Relaxed structures: TiRuFeAl

Films of TiRuFeAl with (110) faces were cut to different thicknesses. Each has the bulk's composition, and bare surfaces. The in-plane lattice was held at the bulk's, and all atoms relaxed.

The (110) surface of TiRuFeAl (F-43m), 4.2 Å film, spin-polarized, relaxed in PBEsol:
8
Lattice="5.9109 0 0 0 4.1797 0 0 0 15.0898" pbc="T T F"
Al 5.886 2.09 6.341
Ti 2.964 2.09 6.483
Ru 1.39 0 6.645
Fe 4.537 0 6.69
Fe 1.582 2.09 8.399
Ru 4.346 2.09 8.445
Ti 0.009 0 8.607
Al 2.93 0 8.749

The (110) surface of TiRuFeAl (F-43m), 4.2 Å film, spin-polarized, relaxed in r2SCAN (doubtful):
8
Lattice="5.9588 0 0 0 4.2135 0 0 0 15.0898" pbc="T T F"
Al 5.957 2.107 6.362
Ti 2.957 2.107 6.482
Ru 1.405 0 6.637
Fe 4.579 0 6.576
Fe 1.599 2.107 8.514
Ru 4.384 2.107 8.453
Ti 5.936 0 8.607
Al 2.977 0 8.728

The (110) surface of TiRuFeAl (F-43m), 6.3 Å film, spin-polarized, relaxed in PBEsol:
12
Lattice="5.9109 0 0 0 4.1797 0 0 0 17.1797" pbc="T T F"
Al 5.902 2.09 6.407
Ru 1.43 0 6.562
Fe 4.497 0 6.586
Ti 2.931 2.09 6.57
Ti 0.026 0 8.59
Al 2.934 0 8.59
Fe 1.506 2.09 8.59
Ru 4.434 2.09 8.59
Ru 1.43 0 10.618
Fe 4.497 0 10.594
Ti 2.931 2.09 10.61
Al 5.902 2.09 10.772

The (110) surface of TiRuFeAl (F-43m), 6.3 Å film, spin-polarized, relaxed in r2SCAN (doubtful):
12
Lattice="5.9588 0 0 0 4.2135 0 0 0 17.1797" pbc="T T F"
Al 0.014 2.107 6.398
Ru 1.435 0 6.537
Fe 4.531 0 6.491
Ti 2.919 2.107 6.532
Ti 0.058 0 8.59
Al 2.961 0 8.59
Fe 1.515 2.107 8.59
Ru 4.479 2.107 8.59
Ru 1.435 0 10.642
Ti 2.919 2.107 10.648
Fe 4.531 0 10.689
Al 0.014 2.107 10.782

The (110) surface of TiRuFeAl (F-43m), 8.4 Å film, spin-polarized, relaxed in PBEsol:
16
Lattice="5.9109 0 0 0 4.1797 0 0 0 19.2695" pbc="T T F"
Al 5.899 2.09 6.406
Ru 1.425 0 6.575
Fe 4.49 0 6.603
Ti 2.905 2.09 6.552
Ru 4.441 2.09 8.547
Ti 0.031 0 8.626
Al 2.948 0 8.619
Fe 1.504 2.09 8.562
Ti 2.987 2.09 10.644
Ru 1.486 0 10.723
Fe 4.46 0 10.708
Al 5.904 2.09 10.651
Ti 5.861 0 12.718
Fe 1.535 2.09 12.666
Ru 4.38 2.09 12.694
Al 2.943 0 12.864

The (110) surface of TiRuFeAl (F-43m), 8.4 Å film, spin-polarized, relaxed in r2SCAN (doubtful):
16
Lattice="5.9588 0 0 0 4.2135 0 0 0 19.2695" pbc="T T F"
Al 0.009 2.107 6.386
Ru 1.454 0 6.531
Fe 4.512 0 6.462
Ti 2.887 2.107 6.541
Ru 4.475 2.107 8.528
Ti 0.04 0 8.581
Al 2.974 0 8.614
Fe 1.524 2.107 8.553
Ru 1.496 0 10.741
Fe 4.504 0 10.717
Ti 3.02 2.107 10.688
Al 5.954 2.107 10.655
Ti 5.867 0 12.728
Ru 4.434 2.107 12.739
Fe 1.533 2.107 12.808
Al 2.988 0 12.884
